Relaxed structures: Pd2Ni

In Pd2Ni, the spins of the Ni atoms were started parallel, alternating in sign from one plane of Ni to the next, or absent. Indices refer to the conventional cell of the ordered crystal (I4/mmm). On the cubic axes of the simpler crystal in which Ni and Pd aren't told apart, (001) is of the type {100}, (110) is of the type {100} and (101) is of the type {331}. The atoms, the lattice and the sizes of the moments relaxed in each state.

Pd2Ni (I4/mmm), spins ferromagnetic, relaxed in PBEsol (our DFT code):
{"group": "I4/mmm", "cell": {"a": 2.704, "c": 10.9}, "sites": [["Ni", "2a", 0, 0, 0], ["Pd", "4e", 0, 0, 0.3423]]}

Pd2Ni (I4/mmm), spins ferromagnetic, relaxed in rVV10 (VASP):
{"group": "I4/mmm", "cell": {"a": 2.788, "c": 11.065}, "sites": [["Ni", "2a", 0, 0, 0], ["Pd", "4e", 0, 0, 0.3433]]}

Pd2Ni (I4/mmm), spins ferromagnetic, relaxed in r2SCAN (our DFT code):
{"group": "I4/mmm", "cell": {"a": 2.74, "c": 10.883}, "sites": [["Ni", "2a", 0, 0, 0], ["Pd", "4e", 0, 0, 0.3437]]}

Pd2Ni (I4/mmm), spins alternating (001) planes, relaxed in PBEsol (our DFT code):
{"group": "I4/mmm", "cell": {"a": 2.717, "c": 10.793}, "sites": [["Ni", "2a", 0, 0, 0], ["Pd", "4e", 0, 0, 0.3427]]}

Pd2Ni (I4/mmm), spins alternating (001) planes, relaxed in r2SCAN (our DFT code):
{"group": "I4/mmm", "cell": {"a": 2.756, "c": 10.769}, "sites": [["Ni", "2a", 0, 0, 0], ["Pd", "4e", 0, 0, 0.3439]]}

Pd2Ni (started in I4/mmm), spins alternating (110) planes, relaxed in PBEsol (our DFT code):
{"group": "Fmmm", "cell": {"a": 3.81, "b": 3.838, "c": 10.881}, "sites": [["Ni", "4a", 0, 0, 0], ["Pd", "8i", 0, 0, 0.3425]]}

Pd2Ni (started in I4/mmm), spins alternating (110) planes, relaxed in r2SCAN (our DFT code):
{"group": "Fmmm", "cell": {"a": 3.854, "b": 3.872, "c": 10.959}, "sites": [["Ni", "4a", 0, 0, 0], ["Pd", "8i", 0, 0, 0.3433]]}

Pd2Ni (started in I4/mmm), spins alternating (101) planes, relaxed in PBEsol (our DFT code):
{"group": "C2/m", "cell": {"a": 11.175, "b": 2.705, "c": 2.711, "beta": 103.95}, "sites": [["Ni", "2a", 0, 0, 0], ["Pd", "4i", 0.1578, 0.5, 0.6581]]}

Pd2Ni (I4/mmm), no spin, relaxed in PBEsol (our DFT code):
{"group": "I4/mmm", "cell": {"a": 2.718, "c": 10.726}, "sites": [["Ni", "2a", 0, 0, 0], ["Pd", "4e", 0, 0, 0.3424]]}

Pd2Ni (I4/mmm), no spin, relaxed in rVV10 (VASP):
{"group": "I4/mmm", "cell": {"a": 2.804, "c": 10.868}, "sites": [["Ni", "2a", 0, 0, 0], ["Pd", "4e", 0, 0, 0.3431]]}

Pd2Ni (I4/mmm), no spin, relaxed in r2SCAN (our DFT code):
{"group": "I4/mmm", "cell": {"a": 2.762, "c": 10.596}, "sites": [["Ni", "2a", 0, 0, 0], ["Pd", "4e", 0, 0, 0.3435]]}
